Computed properties of SrCaSeTe (R3m)

The starting structure is a calculated one from the Alexandria database (agm005213388).

The geometry is from r2SCAN (VASP, 520 eV cutoff) under symmetry constraints. Single-point runs followed with the hybrid HSE06 (VASP).

Computing times, on virtual CPUs of a shared Intel Xeon server
Method | k-points | One run
r2SCAN (VASP) | 8×8×8 | 3.6 min on 1 CPU
MS2 (VASP) | 8×8×8 | 10 min on 1 CPU
v2-sregTM (VASP) | 8×8×8 | 2.6 min on 1 CPU
M08-SO (VASP) | 5×5×5 | 19 min on 6 CPUs
HSE06 (VASP) | 5×5×5 | 4.2 min on 6 CPUs
HSE06+BSE (VASP) | 7×7×7 | 15 min on 16 CPUs
One run is the wall time to compute the 4-atom cell from scratch, at fixed geometry with those k-points, plus any analysis of its bands, orbitals and charges, which differs between methods. The time of a method with +BSE in its name includes its semilocal bands and screening, but not the run whose gap it borrows.

Spin-orbit coupling is left out of the gap, though the crystal holds Te. A mobility here is the drift mobility that phonons alone allow, with no impurities, defects or alloy disorder; a Hall mobility can be 0.6 to 2 times that. It is from the Boltzmann equation at the r2SCAN geometry, with bands fitted to a separate HSE06 run and spin–orbit coupling added. The phonons and couplings are PBEsol's, as the program for them takes no meta-GGA. The phonons are adjusted to match the speeds of sound and zone-centre vibrations of r2SCAN (VASP), and PBEsol's permittivity is lowered by a rule tuned to measured ones. In tests with r2SCAN the mobility was 0.7 to 1.2 times the highest measured one for the purest crystals (Si, Ge, GaAs and InP). Across 33 crystals this ratio was typically 1.3, as it was with PBEsol, and between 0.8 and 5 in four cases out of five. A change of under about 10% can be numerical.

Band gap (eV): r2SCAN gives 2.08, HSE06 gives 2.47
Formation energy (eV/atom): r2SCAN gives −2.138
Volume per atom (Å³): r2SCAN gives 31.74
Electron mobility at 300 K (mean over directions), in cm²/(V s): r2SCAN gives 63.5

In r2SCAN the gap is indirect; the valence edge is mainly Te p; the conduction edge is mainly Ca d and Sr d. M08-SO typically makes a semiconductor's gap 1.7 eV too wide. The hybrid M08-SO in the program VASP disagrees on the band gap, giving 4.26 eV. PBEsol in the program Quantum ESPRESSO disagrees on the band gap, giving 1.46 eV. Excitons were added by the Bethe-Salpeter equation (HSE06+BSE, in VASP), on r2SCAN bands moved rigidly to the gap of HSE06. The equation's k-mesh and limited bands can put its refractive index 5% off, or 10% near the absorption edge. HSE06's gap is often 1 to 3 eV too narrow in a wide-gap crystal, and about 1 eV in a thin film, which puts the excitons too low by as much, and an index up to 15% too high. In HSE06+BSE, the mean refractive index at 589 nm is 2.73.

At 0 K, r2SCAN finds no imaginary vibration at the zone centre.

Trigonal, R3m (No. 160, hexagonal axes), with a = 4.471 Å, c = 22.001 Å
Ca 3a (0, 0, 0.5104)
Se 3a (0, 0, 0.2515)
Sr 3a (0, 0, 0.9999)
Te 3a (0, 0, 0.7598)